Relaxed structures: Al3As3N8

One point defect at a time was put into Al3As3N8: N vacancy (site 4 of 8); As interstitial; H interstitial. The perfect cell has 28 atoms. Its lattice was held, and the atoms relaxed.

Al3As3N8 (Pm), relaxed in PBE (VASP):
{"group": "Pm", "cell": {"a": 7.837, "b": 3.078, "c": 7.911, "beta": 116.72}, "sites": [["Al", "1a", 0.2242, 0, 0.8698], ["Al", "1b", 0.3977, 0.5, 0.2511], ["Al", "1b", 0.8506, 0.5, 0.5643], ["As", "1a", 0.1445, 0, 0.4627], ["As", "1a", 0.5482, 0, 0.6534], ["As", "1b", 0.7518, 0.5, 0.1517], ["N", "1a", 0, 0, 0.6187], ["N", "1a", 0.3458, 0, 0.7016], ["N", "1a", 0.3706, 0, 0.3901], ["N", "1a", 0.7208, 0, 0.0125], ["N", "1b", 0.0325, 0.5, 0.3123], ["N", "1b", 0.2579, 0.5, 0.9989], ["N", "1b", 0.661, 0.5, 0.3186], ["N", "1b", 0.6944, 0.5, 0.6942]]}

A neutral N vacancy (site 4 of 8) in Al3As3N8 (Pm), 28-atom cell, relaxed in PBE (VASP):
27
Lattice="0 -6.1561 0 8.261 0 0.0419 -4.0944 3.0781 6.6824" pbc="T T T"
Al 5.65 -1.539 0.949
Al 5.569 -4.617 1.002
Al 2.391 -4.617 1.84
N 7.175 -4.617 1.805
N -1.043 -1.539 1.769
N 4.192 -4.617 2.277
N 4.282 -1.539 2.252
Al -0.368 -3.087 2.406
Al 2.461 -1.539 2.399
Al -0.368 0.009 2.406
N 1.561 -3.12 2.533
N 1.561 0.042 2.533
As 4.677 -1.539 3.997
As 4.509 1.539 3.997
N -0.179 -3.044 4.345
N -0.179 -0.034 4.345
N 2.686 -1.539 4.492
As 1.615 -3.108 4.639
As 1.615 0.03 4.639
N 5.244 -3.103 4.764
N 5.244 0.025 4.764
N 2.756 1.539 4.865
As -0.86 -3.143 6.038
As -0.86 0.065 6.038
N 1.092 -3.074 6.552
N -1.526 -1.539 6.648
N 1.092 -0.005 6.552

A neutral As interstitial in Al3As3N8 (Pm), 28-atom cell, relaxed in PBE (VASP):
29
Lattice="0 -6.1561 0 8.261 0 0.0419 -4.0944 3.0781 6.6824" pbc="T T T"
N 5.028 -3.051 0.066
N 5.186 0 0.074
As 8.054 -3.56 0.164
Al 5.393 -4.596 1.045
Al 5.368 -1.526 1.16
N 7.154 -4.455 1.672
Al 2.334 -4.61 1.761
Al 2.275 -1.59 1.772
N 1.284 -3.125 1.883
N 6.965 -1.483 2.019
N 4.097 -4.68 2.324
N 1.447 -0.002 2.294
Al -0.475 0.072 2.374
N 3.983 -1.62 2.51
Al -0.464 -2.96 2.635
As 4.492 1.482 4.011
As 4.646 -1.572 4.138
N -2.55 -3.182 4.254
As 1.693 -0.095 4.257
N -0.127 0.239 4.252
N 0.101 -3.051 4.373
N 5.441 0.041 4.563
N 2.696 1.546 4.693
As 1.855 -2.954 5.112
As -1.142 -3.097 5.633
N 3.705 -1.934 5.687
As -0.687 0.036 5.93
N -1.539 -1.548 6.52
N -1.521 1.559 6.587

A neutral H interstitial in Al3As3N8 (Pm), 28-atom cell, relaxed in PBE (VASP):
29
Lattice="0 -6.1561 0 8.261 0 0.0419 -4.0944 3.0781 6.6824" pbc="T T T"
N 2.47 -4.619 0.024
N 2.495 -1.54 0.054
H 7.767 -1.541 0.704
Al 5.499 -4.619 0.997
Al 5.44 -1.541 0.973
N 7.248 -1.541 1.601
N 7.139 -4.619 1.768
Al 2.397 -4.619 1.924
Al 2.445 -1.541 1.962
N 4.187 -4.619 2.336
Al -0.369 -3.134 2.407
N 4.248 -1.541 2.385
Al -0.368 0.052 2.407
N 1.555 -3.076 2.543
N 1.555 -0.006 2.543
As 4.518 -1.541 4.131
As 4.52 1.537 4.063
N -0.225 -3.048 4.312
N -0.225 -0.033 4.311
As 1.605 -3.078 4.627
As 1.605 -0.003 4.627
N 5.26 -3.091 4.797
N 5.262 0.009 4.797
N 2.706 -1.541 4.862
N 2.721 1.537 4.884
As -0.936 -3.076 5.971
As -0.938 -0.005 5.97
N 0.942 -3.079 6.578
N 0.941 -0.003 6.578
